Relaxed structures: BeZn2SSe2

In BeZn2SSe2, a fraction x of the Se atoms was replaced by Te. Every composition used one cell of 12 atoms with 4 of these sites, and the atoms and the lattice relaxed.

Be2Zn4S2TeSe3 (C2), relaxed in PBEsol:
{"group": "C2", "cell": {"a": 5.431, "b": 16.452, "c": 5.43, "beta": 90.33}, "sites": [["Be", "4c", 0.2493, 0.0778, 0.7454], ["S", "2a", 0, 0.5137, 0], ["S", "2b", 0, 0.0124, 0.5], ["Se", "2a", 0, 0.1499, 0], ["Se", "2a", 0, 0.8365, 0], ["Se", "2b", 0, 0.651, 0.5], ["Te", "2b", 0, 0.3352, 0.5], ["Zn", "4c", 0.2387, 0.7406, 0.7626], ["Zn", "4c", 0.2416, 0.9323, 0.2397]]}

BeZn2STeSe (C2), relaxed in PBEsol:
{"group": "C2", "cell": {"a": 5.505, "b": 16.66, "c": 5.513, "beta": 90.45}, "sites": [["Be", "4c", 0.2417, 0.0736, 0.7657], ["S", "2a", 0, 0.5087, 0], ["S", "2b", 0, 0.0119, 0.5], ["Se", "2a", 0, 0.1498, 0], ["Se", "2b", 0, 0.3378, 0.5], ["Te", "2a", 0, 0.8379, 0], ["Te", "2b", 0, 0.652, 0.5], ["Zn", "4c", 0.226, 0.2453, 0.249], ["Zn", "4c", 0.2424, 0.432, 0.7345]]}

Be2Zn4S2Te3Se (C2), relaxed in PBEsol:
{"group": "C2", "cell": {"a": 5.593, "b": 16.835, "c": 5.591, "beta": 90.4}, "sites": [["Be", "4c", 0.2407, 0.0738, 0.7606], ["S", "2a", 0, 0.5114, 0], ["S", "2b", 0, 0.0133, 0.5], ["Se", "2a", 0, 0.1472, 0], ["Te", "2a", 0, 0.8388, 0], ["Te", "2b", 0, 0.3366, 0.5], ["Te", "2b", 0, 0.6509, 0.5], ["Zn", "4c", 0.2378, 0.2408, 0.2348], ["Zn", "4c", 0.2498, 0.9362, 0.256]]}

BeZn2STe2 (Imm2), relaxed in r2SCAN:
{"group": "Imm2", "cell": {"a": 4.027, "b": 4.06, "c": 17.181}, "sites": [["Be", "2a", 0, 0, 0.68], ["S", "2b", 0, 0.5, 0.2408], ["Te", "2b", 0, 0.5, 0.5999], ["Te", "2b", 0, 0.5, 0.9104], ["Zn", "2a", 0, 0, 0.0043], ["Zn", "2a", 0, 0, 0.3147]]}

BeZn2STe2 (Imm2), relaxed in PBEsol:
{"group": "Imm2", "cell": {"a": 3.994, "b": 4.029, "c": 17.04}, "sites": [["Be", "2a", 0, 0, 0.6804], ["S", "2b", 0, 0.5, 0.2403], ["Te", "2b", 0, 0.5, 0.6004], ["Te", "2b", 0, 0.5, 0.9103], ["Zn", "2a", 0, 0, 0.0044], ["Zn", "2a", 0, 0, 0.3142]]}
